Crystal record: Hf4CO (Cmmm)

Hf4CO was built from Hf4CN (I41md) by replacing N by O, then rearranging the C and O atoms into a pattern of space group Cmmm.

How was it computed?
The geometry is from r2SCAN (our DFT code, 500 eV cutoff) under symmetry constraints. Values from the hybrid HSE06 (our DFT code) and the machine-learned potential SevenNet-0 follow a separate relaxation.

Computing times, on virtual CPUs of a shared AMD EPYC server
Method | k-points | One run
r2SCAN (our DFT code) | 7×7×11 | 85 s on 1 CPU
r2SCAN (VASP) | 7×7×11 | not given
MS-B86bl (VASP) | 7×7×11 | not given
r2SCAN (our DFT code, second run) | 7×7×11 | 1.8 min on 2 CPUs
HSE06 (our DFT code) | 7×7×10 | 3.6 min on 8 CPUs
SevenNet-0 | n/a | under 1 s on 1 CPU
One run is the wall time to compute the 6-atom cell from scratch, at fixed geometry with those k-points, plus any analysis of its bands, orbitals and charges, which differs between methods.

The formation energy's elemental references include diamond-cubic C. HSE06 tends to make a metal's bands too wide and its moments too large, so a GGA is often nearer to measurement. The density of states is a broadened average over interpolated bands, and can be 20% or more from the value at the Fermi level itself.

Where are the atoms?
Orthorhombic, Cmmm (No. 65), with a = 7.568 Å, b = 7.607 Å, c = 3.288 Å
C 2a (0, 0, 0)
O 2c (0, 1/2, 1/2)
Hf 4j (0, 0.203, 1/2), 4g (0.291, 0, 0)

What does the calculation predict?
Formation energy (eV/atom): r2SCAN gives −1.304, HSE06 gives −1.234, SevenNet-0 gives −1.182
Volume per atom (Å³): r2SCAN gives 15.77, HSE06 gives 15.82, SevenNet-0 gives 15.99
Density of states at E_F (states/eV per atom): r2SCAN gives 0.42, HSE06 gives 0.33

It has no band gap in r2SCAN, and the states at the Fermi level are mainly Hf d. It has none in HSE06 either.

What is known of its stability?
At 0 K, SevenNet-0 finds a vibration that is very soft or unstable. In r2SCAN another structure, of space group I41md, lies 5 meV/atom lower.